Orthorhombic CsHg2InSe4 from first principles

The starting structure is a calculated one from the Alexandria database (agm004774290).

How was it computed?
Structure relaxed by HSE06 in our DFT code. Also run on that structure: r2SCAN+D3(BJ)-ATM+SOC (our DFT code). Relaxed separately: r2SCAN (our DFT code) and the machine-learned potential PET-MAD-S 1.6+D3(BJ).

Computing times, on virtual CPUs of a shared AMD EPYC server
Method | k-points | One run
HSE06 (our DFT code) | 5×5×5 | 77 s on 6 CPUs
r2SCAN (our DFT code) | 5×5×5 | 1.8 min on 1 CPU
r2SCAN+D3(BJ)-ATM+SOC (our DFT code) | 5×5×5 | 2.1 min on 2 CPUs
HSE12 (VASP) | 3×3×3 | not given
PET-MAD-S 1.6+D3(BJ) | n/a | under 1 s on 1 CPU
One run is the wall time to compute the 8-atom cell from scratch, at fixed geometry with those k-points, plus any analysis of its bands, orbitals and charges, which differs between methods.

Where are the atoms?
data_CsHg2InSe4
_symmetry_space_group_name_H-M 'I222'
_symmetry_Int_Tables_number 23
_cell_length_a 6.892
_cell_length_b 8.685
_cell_length_c 9.62
_cell_angle_alpha 90
_cell_angle_beta 90
_cell_angle_gamma 90
loop_
_atom_site_label
_atom_site_fract_x
_atom_site_fract_y
_atom_site_fract_z
Se1 0.2154 0.1715 0.3391
In1 0 0 0.5
Cs1 0 0 0
Hg1 0 0.5 0.1706

Cs has 8 Se at 3.79 to 3.88 Å; In has 4 Se at 2.61 Å.

What does the calculation predict?
Band gap (eV): HSE06 gives 2.46, r2SCAN gives 1.86, r2SCAN+D3(BJ)-ATM+SOC gives 1.85
Formation energy (eV/atom): HSE06 gives −0.694, r2SCAN gives −0.710, PET-MAD-S 1.6+D3(BJ) gives −0.699
Volume per atom (Å³): HSE06 gives 35.99, r2SCAN gives 34.75, PET-MAD-S 1.6+D3(BJ) gives 33.47
Harmonic-mean electron mass (m_e): r2SCAN gives 0.301, r2SCAN+D3(BJ)-ATM+SOC gives 0.313
Highest TO phonon at Γ (cm⁻¹): PET-MAD-S 1.6+D3(BJ) gives 243

In HSE06 the gap is direct.

What is known of its stability?
At 0 K, PBEsol in our DFT code finds no imaginary vibration at the zone centre, though PET-MAD-S 1.6+D3(BJ) finds a vibration that is very soft or unstable.